Relaxed structures: WTaSe3Te

A uniaxial stress strained WTaSe3Te along [11-20]. Positive strain is tensile. Indices refer to the conventional cell of the ordered crystal (P3m1). The atoms and the rest of the lattice relaxed, so that the only stress is the imposed one.

WTaSe3Te (P3m1), relaxed in optB86b-vdW (VASP):
{"group": "P3m1", "cell": {"a": 3.425, "c": 13.299}, "sites": [["Se", "1a", 0, 0, 0.6322], ["Se", "1a", 0, 0, 0.8789], ["Se", "1b", "1/3", "2/3", 0.1123], ["Ta", "1a", 0, 0, 0.2368], ["Te", "1b", "1/3", "2/3", 0.3842], ["W", "1b", "1/3", "2/3", 0.7557]]}

WTaSe3Te (P3m1), relaxed in LDA (SIESTA):
{"group": "P3m1", "cell": {"a": 3.382, "c": 12.857}, "sites": [["Se", "1a", 0, 0, 0.6274], ["Se", "1a", 0, 0, 0.8836], ["Se", "1b", "1/3", "2/3", 0.1083], ["Ta", "1a", 0, 0, 0.2364], ["Te", "1b", "1/3", "2/3", 0.3888], ["W", "1b", "1/3", "2/3", 0.7555]]}

WTaSe3Te (P3m1), -0.8% uniaxial strain along [11-20], relaxed in PBE+D3(BJ) (GPAW):
{"group": "Cm", "cell": {"a": 5.894, "b": 3.367, "c": 12.996, "beta": 90.03}, "sites": [["Se", "2a", 0.001, 0, 0.8909], ["Se", "2a", 0.3321, 0, 0.1184], ["Se", "2a", 0.3324, 0, 0.3717], ["Ta", "2a", 0.3334, 0, 0.7627], ["Te", "2a", 0.0014, 0, 0.6114], ["W", "2a", 0.4996, 0.5, 0.2449]]}

WTaSe3Te (P3m1), -0.8% uniaxial strain along [11-20], relaxed in optB86b-vdW (VASP):
{"group": "Cm", "cell": {"a": 5.947, "b": 3.396, "c": 13.315, "beta": 90.04}, "sites": [["Se", "2a", 0.0013, 0, 0.888], ["Se", "2a", 0.3317, 0, 0.1209], ["Se", "2a", 0.3321, 0, 0.3679], ["Ta", "2a", 0.3339, 0, 0.7633], ["Te", "2a", 0.0017, 0, 0.6157], ["W", "2a", 0.4993, 0.5, 0.2443]]}

WTaSe3Te (P3m1), -0.8% uniaxial strain along [11-20], relaxed in LDA (SIESTA):
{"group": "Cm", "cell": {"a": 5.872, "b": 3.355, "c": 12.876, "beta": 90.01}, "sites": [["Se", "2a", 0.001, 0, 0.892], ["Se", "2a", 0.3322, 0, 0.1163], ["Se", "2a", 0.3322, 0, 0.3726], ["Ta", "2a", 0.3334, 0, 0.7637], ["Te", "2a", 0.0017, 0, 0.611], ["W", "2a", 0.4996, 0.5, 0.2444]]}

WTaSe3Te (P3m1), -1.6% uniaxial strain along [11-20], relaxed in PBE+D3(BJ) (GPAW):
{"group": "Cm", "cell": {"a": 5.91, "b": 3.34, "c": 13.016, "beta": 90.08}, "sites": [["Se", "2a", 0.0023, 0, 0.8913], ["Se", "2a", 0.3305, 0, 0.1182], ["Se", "2a", 0.3313, 0, 0.3717], ["Ta", "2a", 0.3337, 0, 0.7629], ["Te", "2a", 0.0032, 0, 0.6111], ["W", "2a", 0.499, 0.5, 0.2448]]}

WTaSe3Te (P3m1), -1.6% uniaxial strain along [11-20], relaxed in optB86b-vdW (VASP):
{"group": "Cm", "cell": {"a": 5.963, "b": 3.368, "c": 13.333, "beta": 90.08}, "sites": [["Se", "2a", 0.0023, 0, 0.8884], ["Se", "2a", 0.3303, 0, 0.1208], ["Se", "2a", 0.3311, 0, 0.3678], ["Ta", "2a", 0.3343, 0, 0.7634], ["Te", "2a", 0.0034, 0, 0.6154], ["W", "2a", 0.4987, 0.5, 0.2442]]}

WTaSe3Te (P3m1), -1.6% uniaxial strain along [11-20], relaxed in LDA (SIESTA):
{"group": "Cm", "cell": {"a": 5.887, "b": 3.328, "c": 12.897, "beta": 90.02}, "sites": [["Se", "2a", 0.0017, 0, 0.8924], ["Se", "2a", 0.3314, 0, 0.1162], ["Se", "2a", 0.3314, 0, 0.3725], ["Ta", "2a", 0.3329, 0, 0.7639], ["Te", "2a", 0.003, 0, 0.6108], ["W", "2a", 0.4995, 0.5, 0.2443]]}

WTaSe3Te (P3m1), -2.4% uniaxial strain along [11-20], relaxed in PBE+D3(BJ) (GPAW):
{"group": "Cm", "cell": {"a": 5.925, "b": 3.313, "c": 13.043, "beta": 90.1}, "sites": [["Se", "2a", 0.0029, 0, 0.8918], ["Se", "2a", 0.3295, 0, 0.1182], ["Se", "2a", 0.3304, 0, 0.3715], ["Ta", "2a", 0.3335, 0, 0.7632], ["Te", "2a", 0.005, 0, 0.6105], ["W", "2a", 0.4987, 0.5, 0.2447]]}

WTaSe3Te (P3m1), -2.4% uniaxial strain along [11-20], relaxed in optB86b-vdW (VASP):
{"group": "Cm", "cell": {"a": 5.978, "b": 3.341, "c": 13.354, "beta": 90.11}, "sites": [["Se", "2a", 0.0032, 0, 0.8889], ["Se", "2a", 0.3292, 0, 0.1206], ["Se", "2a", 0.3301, 0, 0.3677], ["Ta", "2a", 0.3342, 0, 0.7637], ["Te", "2a", 0.005, 0, 0.615], ["W", "2a", 0.4983, 0.5, 0.2441]]}

WTaSe3Te (P3m1), -2.4% uniaxial strain along [11-20], relaxed in LDA (SIESTA):
{"group": "Cm", "cell": {"a": 5.902, "b": 3.301, "c": 12.923, "beta": 90.03}, "sites": [["Se", "2a", 0.0025, 0, 0.8928], ["Se", "2a", 0.3303, 0, 0.1161], ["Se", "2a", 0.3304, 0, 0.3724], ["Ta", "2a", 0.3327, 0, 0.7641], ["Te", "2a", 0.0048, 0, 0.6104], ["W", "2a", 0.4992, 0.5, 0.2441]]}

WTaSe3Te (P3m1), -2.4% uniaxial strain along [11-20], other dimensions held, relaxed in PBE+D3(BJ) (GPAW):
{"group": "Cm", "cell": {"a": 5.879, "b": 3.313, "c": 12.982, "beta": 90.0}, "sites": [["Se", "2a", 0.0018, 0, 0.8928], ["Se", "2a", 0.3308, 0, 0.1173], ["Se", "2a", 0.3308, 0, 0.3725], ["Ta", "2a", 0.3332, 0, 0.7632], ["Te", "2a", 0.0044, 0, 0.6095], ["W", "2a", 0.499, 0.5, 0.2448]]}

WTaSe3Te (P3m1), -2.4% uniaxial strain along [11-20], other dimensions held, relaxed in optB86b-vdW (VASP):
{"group": "Cm", "cell": {"a": 5.929, "b": 3.341, "c": 13.306, "beta": 90.0}, "sites": [["Se", "2a", 0.0018, 0, 0.8898], ["Se", "2a", 0.3307, 0, 0.1199], ["Se", "2a", 0.3307, 0, 0.3685], ["Ta", "2a", 0.3336, 0, 0.7637], ["Te", "2a", 0.0043, 0, 0.6141], ["W", "2a", 0.4989, 0.5, 0.2441]]}

WTaSe3Te (P3m1), -2.4% uniaxial strain along [11-20], other dimensions held, relaxed in LDA (SIESTA):
{"group": "Cm", "cell": {"a": 5.858, "b": 3.301, "c": 12.855, "beta": 90.0}, "sites": [["Se", "2a", 0.0017, 0, 0.8936], ["Se", "2a", 0.3312, 0, 0.3735], ["Se", "2a", 0.3312, 0, 0.1153], ["Ta", "2a", 0.3325, 0, 0.764], ["Te", "2a", 0.0038, 0, 0.6092], ["W", "2a", 0.4996, 0.5, 0.2443]]}
